Relaxed structures: TiSnS4

In strained TiSnS4, one S atom in 16 (next to 3 Ti) was replaced by As, Br or Bi. All runs used one cell of 24 atoms, in which the atoms and the lattice normal to the strained plane relaxed.

Br substituting for S (next to 3 Ti) in TiSnS4 (P-3m1), under -1.2% of biaxial strain in the (0001) plane, 1 in 16, spin-polarized, relaxed in PBE+D3(BJ) (VASP):
{"group": "P3m1", "cell": {"a": 6.976, "c": 11.586}, "sites": [["Br", "1a", 0, 0, 0.3654], ["S", "1a", 0, 0, 0.8644], ["S", "1b", "1/3", "2/3", 0.1306], ["S", "1b", "1/3", "2/3", 0.6293], ["S", "3d", 0.0012, 0.5006, 0.8633], ["S", "3d", 0.0019, 0.5009, 0.3851], ["S", "3d", 0.3291, 0.1645, 0.6216], ["S", "3d", 0.3361, 0.1681, 0.1292], ["Sn", "1c", "2/3", "1/3", 0.9942], ["Sn", "3d", 0.1668, 0.3335, 0.9972], ["Ti", "1c", "2/3", "1/3", 0.508], ["Ti", "3d", 0.1746, 0.3491, 0.5064]]}

Bi substituting for S (next to 3 Ti) in TiSnS4 (P-3m1), under -1.2% of biaxial strain in the (0001) plane, 1 in 16, spin-polarized, relaxed in PBE+D3(BJ) (VASP):
{"group": "P3m1", "cell": {"a": 6.976, "c": 11.605}, "sites": [["Bi", "1a", 0, 0, 0.3312], ["S", "1a", 0, 0, 0.8686], ["S", "1b", "1/3", "2/3", 0.1338], ["S", "1b", "1/3", "2/3", 0.6321], ["S", "3d", 0.008, 0.504, 0.8639], ["S", "3d", 0.3302, 0.1651, 0.6213], ["S", "3d", 0.3423, 0.1711, 0.1314], ["S", "3d", 0.5002, 0.0005, 0.3846], ["Sn", "1c", "2/3", "1/3", 0.9875], ["Sn", "3d", 0.1669, 0.3339, 0.0006], ["Ti", "1c", "2/3", "1/3", 0.5001], ["Ti", "3d", 0.1744, 0.3488, 0.5138]]}
